Relaxed structures: V3Pd4

One point defect at a time was put into V3Pd4: Pd vacancy (14-fold site); O interstitial. The perfect cell has 28 atoms. Its lattice was held, and the atoms relaxed.

A neutral Pd vacancy (14-fold site) in V3Pd4 (P6/mmm), 28-atom cell, relaxed in r2SCAN:
{"group": "Fmm2", "cell": {"a": 9.602, "b": 16.631, "c": 9.87}, "sites": [["Pd", "4a", 0, 0, 0.1111], ["Pd", "4a", 0, 0, 0.3742], ["Pd", "4a", 0, 0, 0.648], ["Pd", "8b", 0.25, 0.25, 0.1265], ["Pd", "8b", 0.25, 0.25, 0.3713], ["Pd", "8c", 0, 0.1656, 0.2477], ["Pd", "8c", 0, 0.1669, 0.7515], ["Pd", "16e", 0.2481, 0.0828, 0.2517], ["V", "8c", 0, 0.2497, 0.9992], ["V", "8d", 0.2475, 0, 0.5008], ["V", "16e", 0.1247, 0.1247, 0.5037], ["V", "16e", 0.1254, 0.1248, 0.9946]]}

A neutral Pd vacancy (14-fold site) in V3Pd4 (P6/mmm), 28-atom cell, relaxed in PBEsol:
{"group": "Fmm2", "cell": {"a": 9.531, "b": 16.508, "c": 9.819}, "sites": [["Pd", "4a", 0, 0, 0.1122], ["Pd", "4a", 0, 0, 0.3749], ["Pd", "4a", 0, 0, 0.6484], ["Pd", "8b", 0.25, 0.25, 0.1262], ["Pd", "8b", 0.25, 0.25, 0.3713], ["Pd", "8c", 0, 0.1657, 0.2481], ["Pd", "8c", 0, 0.167, 0.751], ["Pd", "16e", 0.2481, 0.0829, 0.2515], ["V", "8c", 0, 0.2496, 0.999], ["V", "8d", 0.2479, 0, 0.5007], ["V", "16e", 0.1249, 0.1246, 0.5036], ["V", "16e", 0.1251, 0.1246, 0.9947]]}

A neutral O interstitial in V3Pd4 (P6/mmm), 28-atom cell, relaxed in r2SCAN:
29
Lattice="-2.4004 -4.1577 -4.9348 2.4004 4.1577 -4.9348 9.6018 0 0" pbc="T T T"
Pd 4.794 0.004 -8.67
Pd 9.603 0.039 -8.644
Pd 2.397 1.387 -7.94
Pd 7.198 1.39 -7.453
Pd 2.429 -1.36 -7.445
Pd 7.163 -1.364 -7.446
Pd 4.849 -0.028 -6.232
Pd 9.55 -0.004 -6.229
O 2.387 1.394 -5.903
V 1.231 -2.084 -5.098
V 8.362 -2.056 -5.093
V 3.623 -2.104 -4.99
V 6.009 -2.074 -4.976
V 7.201 -0.009 -4.976
V 6.035 2.073 -4.99
V 8.381 2.088 -4.976
V 2.407 -0.106 -4.794
V 3.696 2.126 -4.794
V 10.704 2.136 -4.78
Pd 4.841 -0.023 -3.712
Pd 9.569 -0.021 -3.709
Pd 2.391 -1.424 -2.509
Pd 7.205 -1.388 -2.522
Pd 2.402 1.385 -2.491
Pd 7.196 1.387 -2.518
Pd 4.827 -0.015 -1.319
Pd 9.579 0.047 -1.294
V 2.419 -0.024 -0.164
V 7.182 0.014 -0.04

A neutral O interstitial in V3Pd4 (P6/mmm), 28-atom cell, relaxed in PBEsol:
29
Lattice="-2.3827 -4.127 -4.9093 2.3827 4.127 -4.9093 9.5309 0 0" pbc="T T T"
Pd 4.755 0.007 -8.624
Pd 9.535 0.038 -8.602
Pd 2.377 1.379 -7.891
Pd 7.111 -1.354 -7.408
Pd 2.411 -1.343 -7.403
Pd 7.147 1.382 -7.412
Pd 4.811 -0.026 -6.195
Pd 9.483 0 -6.196
O 2.371 1.381 -5.89
V 1.215 -2.071 -5.072
V 8.302 -2.042 -5.064
V 3.599 -2.092 -4.961
V 5.995 2.057 -4.96
V 5.965 -2.059 -4.948
V 7.148 -0.009 -4.948
V 8.314 2.07 -4.946
V 2.391 -0.099 -4.778
V 3.664 2.106 -4.779
V 10.628 2.118 -4.772
Pd 4.804 -0.022 -3.692
Pd 9.5 -0.022 -3.693
Pd 2.369 -1.417 -2.493
Pd 7.156 -1.38 -2.499
Pd 2.386 1.374 -2.483
Pd 7.142 1.374 -2.503
Pd 4.791 -0.014 -1.308
Pd 9.508 0.041 -1.287
V 2.401 -0.017 -0.162
V 7.13 0.018 -0.037
